Relaxed structures: GeSi3

In GeSi3, every Ge atom was replaced by C or Sn. Each began in the structure of GeSi3, and the atoms and the lattice relaxed within its symmetry.

GeSi3 (P3m1), relaxed in PBEsol (VASP):
{"group": "P3m1", "cell": {"a": 3.863, "c": 6.383}, "sites": [["Ge", "1a", 0, 0, 0.9367], ["Si", "1a", 0, 0, 0.559], ["Si", "1c", "2/3", "1/3", 0.0669], ["Si", "1c", "2/3", "1/3", 0.4374]]}

GeSi3 (P3m1), relaxed in revTPSS (VASP):
{"group": "P3m1", "cell": {"a": 3.872, "c": 6.398}, "sites": [["Ge", "1a", 0, 0, 0.9365], ["Si", "1a", 0, 0, 0.558], ["Si", "1c", "2/3", "1/3", 0.0679], ["Si", "1c", "2/3", "1/3", 0.4375]]}

GeSi3 (P3m1), relaxed in LDA (CP2K):
{"group": "P3m1", "cell": {"a": 3.826, "c": 6.327}, "sites": [["Ge", "1a", 0, 0, 0.9368], ["Si", "1a", 0, 0, 0.5596], ["Si", "1c", "2/3", "1/3", 0.0665], ["Si", "1c", "2/3", "1/3", 0.4371]]}

CSi3 (P3m1), relaxed in revTPSS (VASP):
{"group": "P3m1", "cell": {"a": 3.367, "c": 5.898}, "sites": [["C", "1a", 0, 0, 0.9365], ["Si", "1a", 0, 0, 0.612], ["Si", "1c", "2/3", "1/3", 0.0269], ["Si", "1c", "2/3", "1/3", 0.4245]]}

CSi3 (P3m1), relaxed in LDA (CP2K):
{"group": "P3m1", "cell": {"a": 3.345, "c": 5.839}, "sites": [["C", "1a", 0, 0, 0.9356], ["Si", "1a", 0, 0, 0.6108], ["Si", "1c", "2/3", "1/3", 0.0276], ["Si", "1c", "2/3", "1/3", 0.426]]}

SnSi3 (P3m1), relaxed in PBEsol (VASP):
{"group": "P3m1", "cell": {"a": 4.014, "c": 6.67}, "sites": [["Si", "1a", 0, 0, 0.5447], ["Si", "1c", "2/3", "1/3", 0.0839], ["Si", "1c", "2/3", "1/3", 0.4375], ["Sn", "1a", 0, 0, 0.934]]}

SnSi3 (P3m1), relaxed in revTPSS (VASP):
{"group": "P3m1", "cell": {"a": 4.023, "c": 6.699}, "sites": [["Si", "1a", 0, 0, 0.5439], ["Si", "1c", "2/3", "1/3", 0.0851], ["Si", "1c", "2/3", "1/3", 0.4373], ["Sn", "1a", 0, 0, 0.9337]]}

SnSi3 (P3m1), relaxed in LDA (CP2K):
{"group": "P3m1", "cell": {"a": 3.974, "c": 6.597}, "sites": [["Si", "1a", 0, 0, 0.546], ["Si", "1c", "2/3", "1/3", 0.0819], ["Si", "1c", "2/3", "1/3", 0.4369], ["Sn", "1a", 0, 0, 0.9351]]}

SnSi3 (P3m1), held on the lattice of GeSi3, relaxed in PBEsol (VASP):
{"group": "P3m1", "cell": {"a": 3.863, "c": 6.382}, "sites": [["Si", "1a", 0, 0, 0.5416], ["Si", "1c", "2/3", "1/3", 0.0863], ["Si", "1c", "2/3", "1/3", 0.4417], ["Sn", "1a", 0, 0, 0.9303]]}

SnSi3 (P3m1), held on the lattice of GeSi3, relaxed in revTPSS (VASP):
{"group": "P3m1", "cell": {"a": 3.873, "c": 6.395}, "sites": [["Si", "1a", 0, 0, 0.54], ["Si", "1c", "2/3", "1/3", 0.088], ["Si", "1c", "2/3", "1/3", 0.4423], ["Sn", "1a", 0, 0, 0.9297]]}

SnSi3 (P3m1), held on the lattice of GeSi3, relaxed in LDA (CP2K):
{"group": "P3m1", "cell": {"a": 3.826, "c": 6.327}, "sites": [["Si", "1a", 0, 0, 0.5437], ["Si", "1c", "2/3", "1/3", 0.0841], ["Si", "1c", "2/3", "1/3", 0.4403], ["Sn", "1a", 0, 0, 0.9319]]}
